Relaxed structures: YSc3AlN5

In YSc3AlN5, one N atom in 15 (next to 4 Sc and 2 Y) was replaced by C, O or Si. All runs used one cell of 30 atoms, in which the atoms and the lattice relaxed.

C substituting for N (next to 4 Sc and 2 Y) in YSc3AlN5 (Cm), 1 in 15, relaxed in r2SCAN (VASP):
30
Lattice="-5.2981 -4.8098 0.0077 -5.2981 4.8098 0.0077 3.8631 0 -6.8625" pbc="T T T"
N -2.95 -3.215 -6.108
C -2.961 0 -6.123
N -2.95 3.215 -6.108
Sc -4.328 -1.625 -5.378
Sc 0.979 0 -5.421
Sc -4.328 1.625 -5.378
N -0.435 -1.606 -4.663
N -5.751 0 -4.652
N -0.435 1.606 -4.663
Sc -1.933 -3.203 -4.06
Sc -1.933 3.203 -4.06
Sc -1.924 0 -4.042
N -3.453 -1.608 -3.372
N 1.847 0 -3.401
N -3.453 1.608 -3.372
Al -4.828 -3.208 -2.795
Al -4.828 0 -2.806
Al -4.828 3.208 -2.795
N -6.195 -1.612 -2.157
N -6.195 1.612 -2.157
N -0.89 0 -2.145
Sc -2.417 -1.601 -1.42
Sc -7.718 0 -1.439
Sc -2.417 1.601 -1.42
N -3.795 -3.201 -0.808
N -3.773 0 -0.79
N -3.795 3.201 -0.808
Y -5.271 -1.615 -0.039
Y -10.563 0 0.002
Y -5.271 1.615 -0.039

C substituting for N (next to 4 Sc and 2 Y) in YSc3AlN5 (Cm), 1 in 15, relaxed in PBEsol (VASP):
30
Lattice="-5.2621 -4.7769 0.0015 -5.2621 4.7769 0.0015 3.8289 0 -6.811" pbc="T T T"
N -2.937 -3.192 -6.069
C -2.95 0 -6.085
N -2.937 3.192 -6.069
Sc -4.312 -1.614 -5.353
Sc 0.958 0 -5.394
Sc -4.312 1.614 -5.353
N -0.445 -1.594 -4.642
N -5.724 0 -4.637
N -0.445 1.594 -4.642
Sc -1.936 -3.181 -4.041
Sc -1.922 0 -4.02
Sc -1.936 3.181 -4.041
N -3.428 -1.597 -3.356
N 1.835 0 -3.378
N -3.428 1.597 -3.356
Al -4.796 -3.185 -2.779
Al -4.799 0 -2.789
Al -4.796 3.185 -2.779
N -6.161 -1.6 -2.145
N -0.895 0 -2.128
N -6.161 1.6 -2.145
Sc -2.389 -1.591 -1.411
Sc -7.657 0 -1.438
Sc -2.389 1.591 -1.411
N -3.761 -3.179 -0.794
N -3.737 0 -0.771
N -3.761 3.179 -0.794
Y -5.232 -1.604 -0.041
Y -10.488 0 -0.006
Y -5.232 1.604 -0.041

O substituting for N (next to 4 Sc and 2 Y) in YSc3AlN5 (Cm), 1 in 15, relaxed in r2SCAN (VASP):
30
Lattice="-5.2828 -4.7801 -0.005 -5.2828 4.7801 -0.005 3.8355 0 -6.8257" pbc="T T T"
N -2.958 -3.171 -6.09
O -2.952 0 -6.086
N -2.958 3.171 -6.09
Sc -4.34 -1.62 -5.38
Sc 0.965 0 -5.405
Sc -4.34 1.62 -5.38
N -0.46 -1.593 -4.657
N -5.723 0 -4.665
N -0.46 1.593 -4.657
Sc -1.936 -3.18 -4.059
Sc -1.936 3.18 -4.059
Sc -1.906 0 -4.004
N -3.454 -1.585 -3.383
N 1.819 0 -3.363
N -3.454 1.585 -3.383
Al -4.829 -3.189 -2.807
Al -4.825 0 -2.813
Al -4.829 3.189 -2.807
N -6.173 -1.584 -2.153
N -0.878 0 -2.159
N -6.173 1.584 -2.153
Sc -7.727 0 -1.485
Sc -2.415 -1.599 -1.41
Sc -2.415 1.599 -1.41
N -3.76 -3.186 -0.772
N -3.769 0 -0.779
N -3.76 3.186 -0.772
Y -5.256 -1.599 -0.046
Y -10.546 0 -0.026
Y -5.256 1.599 -0.046

O substituting for N (next to 4 Sc and 2 Y) in YSc3AlN5 (Cm), 1 in 15, relaxed in PBEsol (VASP):
30
Lattice="-5.248 -4.7506 -0.0077 -5.248 4.7506 -0.0077 3.8067 0 -6.7754" pbc="T T T"
N -2.945 -3.153 -6.049
O -2.94 0 -6.046
N -2.945 3.153 -6.049
Sc 0.95 0 -5.369
Sc -4.319 -1.608 -5.349
Sc -4.319 1.608 -5.349
N -0.464 -1.584 -4.633
N -5.692 0 -4.642
N -0.464 1.584 -4.633
Sc -1.932 -3.16 -4.035
Sc -1.902 0 -3.982
Sc -1.932 3.16 -4.035
N -3.424 -1.575 -3.364
N -3.424 1.575 -3.364
N 1.815 0 -3.343
Al -4.792 -3.167 -2.777
Al -4.788 0 -2.783
Al -4.792 3.167 -2.777
N -6.141 -1.575 -2.137
N -0.881 0 -2.139
N -6.141 1.575 -2.137
Sc -7.665 0 -1.477
Sc -2.389 -1.589 -1.4
Sc -2.389 1.589 -1.4
N -3.735 -3.165 -0.77
N -3.743 0 -0.777
N -3.735 3.165 -0.77
Y -5.222 -1.587 -0.042
Y -10.476 0 -0.028
Y -5.222 1.587 -0.042

Si substituting for N (next to 4 Sc and 2 Y) in YSc3AlN5 (Cm), 1 in 15, relaxed in r2SCAN (VASP):
30
Lattice="-5.3419 -4.874 0.0309 -5.3419 4.874 0.0309 3.925 0 -7.0301" pbc="T T T"
Y -6.652 0 -6.939
Si -3.064 0 -6.289
N -2.947 -3.274 -6.223
N -2.947 3.274 -6.223
Sc 1.038 0 -5.569
Sc -4.391 -1.787 -5.27
Sc -4.391 1.787 -5.27
N -0.429 -1.598 -4.736
N -5.794 0 -4.672
N -0.429 1.598 -4.736
Sc -1.916 -3.234 -4.152
Sc -1.916 3.234 -4.152
Sc -1.83 0 -4.025
N 1.888 0 -3.563
N -3.454 -1.626 -3.397
N -3.454 1.626 -3.397
Al -4.879 -3.276 -2.771
Al -4.803 0 -2.828
Al -4.879 3.276 -2.771
N -6.256 -1.679 -2.199
N -0.866 0 -2.151
N -6.256 1.679 -2.199
Sc -7.826 0 -1.635
Sc -2.417 -1.641 -1.435
Sc -2.417 1.641 -1.435
N -3.877 -3.257 -0.957
N -3.877 3.257 -0.957
N -3.81 0 -0.846
Y -5.247 -1.701 -0.106
Y -5.247 1.701 -0.106

Si substituting for N (next to 4 Sc and 2 Y) in YSc3AlN5 (Cm), 1 in 15, relaxed in PBEsol (VASP):
30
Lattice="-5.2969 -4.8313 0.02 -5.2969 4.8313 0.02 3.8779 0 -6.9682" pbc="T T T"
Y -6.603 0 -6.893
Si -3.068 0 -6.252
N -2.931 -3.238 -6.175
N -2.931 3.238 -6.175
Sc 1.001 0 -5.552
Sc -4.384 -1.779 -5.258
Sc -4.384 1.779 -5.258
N -0.456 -1.578 -4.72
N -5.758 0 -4.664
N -0.456 1.578 -4.72
Sc -1.929 -3.2 -4.141
Sc -1.929 3.2 -4.141
Sc -1.835 0 -3.991
N 1.84 0 -3.523
N -3.432 -1.629 -3.379
N -3.432 1.629 -3.379
Al -4.819 -3.248 -2.77
Al -4.808 0 -2.816
Al -4.819 3.248 -2.77
N -6.199 -1.64 -2.196
N -6.199 1.64 -2.196
N -0.872 0 -2.128
Sc -7.739 0 -1.651
Sc -2.378 -1.627 -1.421
Sc -2.378 1.627 -1.421
N -3.818 -3.227 -0.917
N -3.818 3.227 -0.917
N -3.754 0 -0.8
Y -5.194 -1.687 -0.108
Y -5.194 1.687 -0.108
